Relaxed structures: SrAgCuSi2

In SrAgCuSi2, a fraction x of the Sr atoms was replaced by Ca. Every composition used one cell of 10 atoms with 2 of these sites, and the atoms and the lattice relaxed.

SrAgCuSi2 (F222), relaxed in BEEF-vdW (VASP) (doubtful: the k-mesh, or the interpolation on it, may be too coarse):
{"group": "F222", "cell": {"a": 6.114, "b": 6.144, "c": 10.313}, "sites": [["Ag", "4d", 0.25, 0.25, 0.75], ["Cu", "4c", 0.25, 0.25, 0.25], ["Si", "8g", 0, 0, 0.3855], ["Sr", "4a", 0, 0, 0]]}

SrCaAg2Cu2Si4 (C222), relaxed in BEEF-vdW (VASP) (doubtful: the k-mesh, or the interpolation on it, may be too coarse):
{"group": "C222", "cell": {"a": 6.054, "b": 10.322, "c": 6.022}, "sites": [["Ag", "4k", 0.25, 0.25, 0.7528], ["Ca", "2a", 0, 0, 0], ["Cu", "4k", 0.25, 0.25, 0.2474], ["Si", "4g", 0, 0.387, 0], ["Si", "4h", 0, 0.1135, 0.5], ["Sr", "2c", 0, 0.5, 0.5]]}

CaAgCuSi2 (F222), relaxed in BEEF-vdW (VASP) (doubtful: the k-mesh, or the interpolation on it, may be too coarse):
{"group": "F222", "cell": {"a": 5.913, "b": 5.948, "c": 10.363}, "sites": [["Ag", "4d", 0.25, 0.25, 0.75], ["Ca", "4a", 0, 0, 0], ["Cu", "4c", 0.25, 0.25, 0.25], ["Si", "8g", 0, 0, 0.3886]]}
